Relaxed structures: TaNbW6

One point defect at a time was put into TaNbW6: Nb vacancy; Ta-on-Nb antisite; C interstitial. The perfect cell has 32 atoms. Its lattice was held, and the atoms relaxed.

TaNbW6 (Cmmm), relaxed in r2SCAN+D3(BJ)-ATM:
{"group": "Cmmm", "cell": {"a": 6.379, "b": 9.016, "c": 4.512}, "sites": [["Nb", "2b", 0, 0.5, 0], ["Ta", "2a", 0, 0, 0], ["W", "4e", 0.25, 0.25, 0], ["W", "4h", 0.2495, 0.5, 0.5], ["W", "4j", 0, 0.2489, 0.5]]}

A neutral Nb vacancy in TaNbW6 (Cmmm), 32-atom cell, relaxed in r2SCAN:
{"group": "Fmmm", "cell": {"a": 9.043, "b": 12.785, "c": 18.067}, "sites": [["Nb", "4a", 0, 0, 0], ["Nb", "8c", 0, 0.25, 0.25], ["Ta", "8h", 0, 0.2483, 0.5], ["Ta", "8i", 0, 0, 0.2502], ["W", "16j", 0.25, 0.25, 0.1235], ["W", "16k", 0.25, 0.1254, 0.25], ["W", "16m", 0, 0.122, 0.3771], ["W", "16m", 0, 0.1258, 0.1247], ["W", "16n", 0.2487, 0, 0.3753], ["W", "16o", 0.246, 0.1231, 0.5]]}

A neutral Nb vacancy in TaNbW6 (Cmmm), 32-atom cell, relaxed in PBEsol:
{"group": "Fmmm", "cell": {"a": 8.99, "b": 12.719, "c": 17.985}, "sites": [["Nb", "4a", 0, 0, 0], ["Nb", "8c", 0, 0.25, 0.25], ["Ta", "8h", 0, 0.2487, 0.5], ["Ta", "8i", 0, 0, 0.2504], ["W", "16j", 0.25, 0.25, 0.1236], ["W", "16k", 0.25, 0.1255, 0.25], ["W", "16m", 0, 0.1223, 0.377], ["W", "16m", 0, 0.1257, 0.1248], ["W", "16n", 0.2488, 0, 0.3754], ["W", "16o", 0.2462, 0.123, 0.5]]}

A neutral Nb vacancy in TaNbW6 (Cmmm), 32-atom cell, relaxed in r2SCAN+D3(BJ)-ATM:
{"group": "Fmmm", "cell": {"a": 9.024, "b": 12.758, "c": 18.033}, "sites": [["Nb", "4a", 0, 0, 0], ["Nb", "8c", 0, 0.25, 0.25], ["Ta", "8h", 0, 0.2481, 0.5], ["Ta", "8i", 0, 0, 0.2503], ["W", "16j", 0.25, 0.25, 0.1235], ["W", "16k", 0.25, 0.1254, 0.25], ["W", "16m", 0, 0.1219, 0.3771], ["W", "16m", 0, 0.1259, 0.1247], ["W", "16n", 0.2487, 0, 0.3753], ["W", "16o", 0.246, 0.1231, 0.5]]}

A neutral Ta-on-Nb antisite in TaNbW6 (Cmmm), 32-atom cell, relaxed in r2SCAN:
{"group": "Fmmm", "cell": {"a": 9.043, "b": 12.785, "c": 18.067}, "sites": [["Nb", "4a", 0, 0, 0], ["Nb", "8c", 0, 0.25, 0.25], ["Ta", "4b", 0, 0, 0.5], ["Ta", "8h", 0, 0.2495, 0.5], ["Ta", "8i", 0, 0, 0.2499], ["W", "16j", 0.25, 0.25, 0.1245], ["W", "16k", 0.25, 0.1252, 0.25], ["W", "16m", 0, 0.125, 0.125], ["W", "16m", 0, 0.1251, 0.3749], ["W", "16n", 0.2497, 0, 0.3747], ["W", "16o", 0.2497, 0.1249, 0]]}

A neutral Ta-on-Nb antisite in TaNbW6 (Cmmm), 32-atom cell, relaxed in PBEsol:
{"group": "Fmmm", "cell": {"a": 8.99, "b": 12.719, "c": 17.985}, "sites": [["Nb", "4a", 0, 0, 0], ["Nb", "8c", 0, 0.25, 0.25], ["Ta", "4b", 0, 0, 0.5], ["Ta", "8h", 0, 0.2496, 0.5], ["Ta", "8i", 0, 0, 0.2499], ["W", "16j", 0.25, 0.25, 0.1246], ["W", "16k", 0.25, 0.1253, 0.25], ["W", "16m", 0, 0.125, 0.125], ["W", "16m", 0, 0.1251, 0.3749], ["W", "16n", 0.2497, 0, 0.3747], ["W", "16o", 0.2497, 0.1249, 0]]}

A neutral Ta-on-Nb antisite in TaNbW6 (Cmmm), 32-atom cell, relaxed in r2SCAN+D3(BJ)-ATM:
{"group": "Fmmm", "cell": {"a": 9.024, "b": 12.758, "c": 18.033}, "sites": [["Nb", "4a", 0, 0, 0], ["Nb", "8c", 0, 0.25, 0.25], ["Ta", "4b", 0, 0, 0.5], ["Ta", "8h", 0, 0.2495, 0.5], ["Ta", "8i", 0, 0, 0.2499], ["W", "16j", 0.25, 0.25, 0.1245], ["W", "16k", 0.25, 0.1252, 0.25], ["W", "16m", 0, 0.125, 0.125], ["W", "16m", 0, 0.1251, 0.3749], ["W", "16n", 0.2497, 0, 0.3747], ["W", "16o", 0.2497, 0.1249, 0]]}

A neutral C interstitial in TaNbW6 (Cmmm), 32-atom cell, relaxed in r2SCAN:
33
Lattice="-6.3924 0 -4.5216 6.3924 0 -4.5216 0 -9.0335 4.5216" pbc="T T T"
W 1.629 -0.239 -7.003
W -0.008 -2.296 -6.791
W -1.565 -0.009 -6.808
Nb -3.129 -0.011 -4.575
W -1.587 -6.762 -4.497
Ta -3.141 -4.473 -4.511
Nb 0.028 -4.524 -4.496
Ta 3.216 -4.526 -4.495
W -1.559 -2.258 -4.534
W 1.624 -2.27 -4.532
W -3.139 -2.313 -2.269
W 3.22 -2.262 -2.284
W 0.026 -2.243 -2.285
W -1.586 -0.01 -2.289
W -3.128 -6.757 -2.206
W 0.047 -6.796 -2.244
W 3.193 -6.783 -2.24
W -4.773 -4.498 -2.226
W -1.558 -4.515 -2.248
W 1.619 -4.507 -2.24
W 4.809 -4.516 -2.247
C 1.622 -7.871 -1.163
Ta -0.018 -0.01 -0.056
Ta 0.058 -9.015 -0.025
Nb 3.192 -9.018 -0.02
W -4.771 -6.792 0.008
W -1.562 -6.761 0.024
Nb -0.008 -4.474 0.009
W -1.586 -2.262 -0.011
W 1.62 -2.269 -0.045
W 1.616 -6.568 0.252
W 1.627 -9.025 2.254
W -0.022 -6.773 2.317

A neutral C interstitial in TaNbW6 (Cmmm), 32-atom cell, relaxed in PBEsol:
33
Lattice="-6.3593 0 -4.4951 6.3593 0 -4.4951 0 -8.9927 4.4951" pbc="T T T"
W 1.622 -0.243 -6.97
W -0.01 -2.288 -6.751
W -1.557 -0.01 -6.77
Nb -3.111 -0.011 -4.551
W -1.579 -6.73 -4.469
Ta -3.124 -4.452 -4.485
Nb 0.027 -4.504 -4.469
Ta 3.201 -4.506 -4.468
W 1.615 -2.261 -4.507
W -1.551 -2.248 -4.508
W -3.121 -2.302 -2.256
W 0.026 -2.234 -2.273
W 3.203 -2.249 -2.272
W -1.579 -0.011 -2.277
W 0.051 -6.767 -2.228
W 3.173 -6.756 -2.224
W -3.109 -6.727 -2.19
W -4.749 -4.477 -2.209
W -1.549 -4.494 -2.234
W 1.61 -4.486 -2.227
W 4.785 -4.495 -2.233
C 1.614 -7.836 -1.157
Ta -0.019 -0.01 -0.058
Ta 0.06 -8.972 -0.028
Nb 3.172 -8.974 -0.024
W -4.747 -6.762 0.007
W -1.553 -6.73 0.026
Nb -0.008 -4.453 0.009
W -1.577 -2.252 -0.012
W 1.612 -2.26 -0.048
W 1.607 -6.532 0.258
W 1.619 -8.982 2.241
W -0.025 -6.741 2.306

A neutral C interstitial in TaNbW6 (Cmmm), 32-atom cell, relaxed in r2SCAN+D3(BJ)-ATM:
33
Lattice="-6.3792 0 -4.5121 6.3792 0 -4.5121 0 -9.0165 4.5121" pbc="T T T"
W 1.626 -0.239 -6.989
W -0.008 -2.292 -6.777
W -1.561 -0.009 -6.794
Nb -3.122 -0.011 -4.566
W -1.584 -6.749 -4.487
Ta -3.134 -4.465 -4.502
Nb 0.028 -4.516 -4.486
Ta 3.21 -4.517 -4.486
W -1.556 -2.254 -4.524
W 1.62 -2.266 -4.523
W -3.132 -2.308 -2.265
W 3.213 -2.257 -2.28
W 0.026 -2.239 -2.28
W -1.583 -0.01 -2.284
W 0.047 -6.784 -2.239
W 3.186 -6.77 -2.235
W -3.122 -6.744 -2.201
W -4.763 -4.489 -2.221
W -1.555 -4.507 -2.243
W 1.616 -4.498 -2.236
W 4.799 -4.507 -2.242
C 1.618 -7.856 -1.161
Ta -0.018 -0.01 -0.056
Ta 0.058 -8.998 -0.025
Nb 3.186 -9.001 -0.02
W -4.761 -6.779 0.008
W -1.559 -6.748 0.024
Nb -0.008 -4.466 0.009
W -1.582 -2.258 -0.011
W 1.617 -2.264 -0.045
W 1.612 -6.554 0.252
W 1.624 -9.008 2.249
W -0.022 -6.76 2.313
